Relaxed structures: Ti4CrCN4

One point defect at a time was put into Ti4CrCN4: C vacancy; N-on-C antisite; H interstitial. The perfect cell has 40 atoms. Its lattice was held, and the atoms relaxed.

Ti4CrCN4 (R-3m), spin-polarized, relaxed in r2SCAN:
{"group": "R-3m", "cell": {"a": 3.005, "c": 36.382}, "sites": [["C", "3a", 0, 0, 0], ["Cr", "3b", 0, 0, 0.5], ["N", "6c", 0, 0, 0.1983], ["N", "6c", 0, 0, 0.4022], ["Ti", "6c", 0, 0, 0.1014], ["Ti", "6c", 0, 0, 0.2999]]}

Ti4CrCN4 (R-3m), spin-polarized, relaxed in PBEsol:
{"group": "R-3m", "cell": {"a": 2.986, "c": 35.804}, "sites": [["C", "3a", 0, 0, 0], ["Cr", "3b", 0, 0, 0.5], ["N", "6c", 0, 0, 0.1975], ["N", "6c", 0, 0, 0.4027], ["Ti", "6c", 0, 0, 0.1029], ["Ti", "6c", 0, 0, 0.2994]]}

A neutral C vacancy in Ti4CrCN4 (R-3m), 40-atom cell, spin-polarized, relaxed in r2SCAN:
{"group": "R-3m", "cell": {"a": 6.011, "c": 36.382}, "sites": [["C", "9e", 0, 0.5, 0], ["Cr", "3b", 0, 0, 0.5], ["Cr", "9d", 0, 0.5, 0.5], ["N", "6c", 0, 0, 0.1985], ["N", "6c", 0, 0, 0.4012], ["N", "18h", 0.0007, 0.5003, 0.5982], ["N", "18h", 0.0007, 0.5004, 0.8016], ["Ti", "6c", 0, 0, 0.101], ["Ti", "6c", 0, 0, 0.3007], ["Ti", "18h", 0.0007, 0.5003, 0.8992], ["Ti", "18h", 0.0106, 0.5053, 0.2982]]}

A neutral C vacancy in Ti4CrCN4 (R-3m), 40-atom cell, spin-polarized, relaxed in PBEsol:
{"group": "R-3m", "cell": {"a": 5.972, "c": 35.804}, "sites": [["C", "9e", 0, 0.5, 0], ["Cr", "3b", 0, 0, 0.5], ["Cr", "9d", 0, 0.5, 0.5], ["N", "6c", 0, 0, 0.1977], ["N", "6c", 0, 0, 0.4017], ["N", "18h", 0.0002, 0.5001, 0.8024], ["N", "18h", 0.0011, 0.5006, 0.5977], ["Ti", "6c", 0, 0, 0.1028], ["Ti", "6c", 0, 0, 0.3002], ["Ti", "18h", 0.0012, 0.5006, 0.8977], ["Ti", "18h", 0.0097, 0.5049, 0.298]]}

A neutral N-on-C antisite in Ti4CrCN4 (R-3m), 40-atom cell, spin-polarized, relaxed in r2SCAN:
{"group": "R-3m", "cell": {"a": 6.011, "c": 36.382}, "sites": [["C", "9e", 0, 0.5, 0], ["Cr", "3b", 0, 0, 0.5], ["Cr", "9d", 0, 0.5, 0.5], ["N", "3a", 0, 0, 0], ["N", "6c", 0, 0, 0.1985], ["N", "6c", 0, 0, 0.4015], ["N", "18h", 0.0001, 0.5001, 0.8016], ["N", "18h", 0.0009, 0.5005, 0.5981], ["Ti", "6c", 0, 0, 0.1012], ["Ti", "6c", 0, 0, 0.2997], ["Ti", "18h", 0.0007, 0.5004, 0.1012], ["Ti", "18h", 0.002, 0.501, 0.2999]]}

A neutral N-on-C antisite in Ti4CrCN4 (R-3m), 40-atom cell, spin-polarized, relaxed in PBEsol:
{"group": "R-3m", "cell": {"a": 5.972, "c": 35.804}, "sites": [["C", "9e", 0, 0.5, 0], ["Cr", "3b", 0, 0, 0.5], ["Cr", "9d", 0, 0.5, 0.5], ["N", "3a", 0, 0, 0], ["N", "6c", 0, 0, 0.1976], ["N", "6c", 0, 0, 0.4022], ["N", "18h", 0, 0.5, 0.8025], ["N", "18h", 0.0007, 0.5004, 0.5976], ["Ti", "6c", 0, 0, 0.1028], ["Ti", "6c", 0, 0, 0.2993], ["Ti", "18h", 0.0005, 0.5002, 0.1027], ["Ti", "18h", 0.0011, 0.5005, 0.2996]]}

A neutral H interstitial in Ti4CrCN4 (R-3m), 40-atom cell, spin-polarized, relaxed in r2SCAN:
41
Lattice="6.0107 0 0 3.0054 -5.2054 0 -3.0054 1.7351 -12.1272" pbc="T T T"
C 1.48 -0.875 -12.116
C 4.482 -0.883 -12.12
C -0.018 1.72 -12.116
C 2.949 1.703 -12.11
Ti 4.481 -2.599 -10.889
Ti -0.012 -0.007 -10.902
Ti 2.995 -0.025 -10.889
Ti 1.529 -2.588 -10.792
N -0.019 -1.743 -9.606
N 2.992 -1.743 -9.602
N -1.519 0.855 -9.606
N 1.487 0.858 -9.612
Ti 2.99 -3.485 -8.417
Ti 5.99 -3.482 -8.415
Ti 1.483 -0.874 -8.417
Ti 4.486 -0.88 -8.444
N 1.482 -2.615 -7.203
N 4.489 -2.615 -7.202
N -0.02 -0.011 -7.204
N 2.986 -0.011 -7.202
Cr 2.983 -1.748 -6.057
Cr 5.989 -1.747 -6.057
Cr 1.482 0.855 -6.053
Cr 4.487 0.854 -6.057
N 2.982 -3.485 -4.91
N 5.986 -3.484 -4.909
N 1.478 -0.88 -4.91
N 4.487 -0.88 -4.91
Ti 1.471 -2.621 -3.7
Ti 4.482 -2.61 -3.682
Ti -0.019 -0.011 -3.691
Ti 2.986 -0.019 -3.682
N 4.482 -4.353 -2.508
N 7.482 -4.351 -2.503
N 2.978 -1.751 -2.507
N 5.984 -1.755 -2.503
Ti 2.94 -3.423 -1.267
Ti 1.511 -0.948 -1.267
Ti 5.975 -3.491 -1.211
Ti 4.475 -0.886 -1.23
H 3.889 -4.695 -0.322

A neutral H interstitial in Ti4CrCN4 (R-3m), 40-atom cell, spin-polarized, relaxed in PBEsol:
41
Lattice="5.9724 0 0 2.9862 -5.1722 0 -2.9862 1.7241 -11.9345" pbc="T T T"
C 1.47 -0.871 -11.923
C 4.451 -0.878 -11.925
C -0.019 1.708 -11.923
C 2.938 1.696 -11.92
Ti 4.454 -2.587 -10.705
Ti -0.015 -0.008 -10.71
Ti 2.973 -0.022 -10.705
Ti 1.512 -2.575 -10.62
N -0.02 -1.732 -9.432
N 2.971 -1.733 -9.427
N -1.51 0.849 -9.432
N 1.475 0.852 -9.439
Ti 2.97 -3.463 -8.228
Ti 5.951 -3.461 -8.231
Ti 1.472 -0.869 -8.228
Ti 4.458 -0.874 -8.249
N 1.471 -2.599 -7.057
N 4.459 -2.598 -7.056
N -0.022 -0.013 -7.057
N 2.966 -0.012 -7.056
Cr 2.962 -1.738 -5.957
Cr 5.95 -1.737 -5.959
Cr 1.47 0.849 -5.959
Cr 4.457 0.849 -5.959
N 2.963 -3.464 -4.861
N 5.945 -3.464 -4.862
N 1.468 -0.874 -4.861
N 4.457 -0.875 -4.862
Ti 1.46 -2.605 -3.697
Ti 4.454 -2.598 -3.68
Ti -0.021 -0.012 -3.684
Ti 2.963 -0.016 -3.68
N 4.453 -4.325 -2.487
N 7.433 -4.324 -2.483
N 2.959 -1.74 -2.489
N 5.944 -1.745 -2.483
Ti 2.921 -3.407 -1.252
Ti 1.497 -0.939 -1.252
Ti 5.94 -3.467 -1.209
Ti 4.449 -0.879 -1.217
H 3.904 -4.642 -0.341
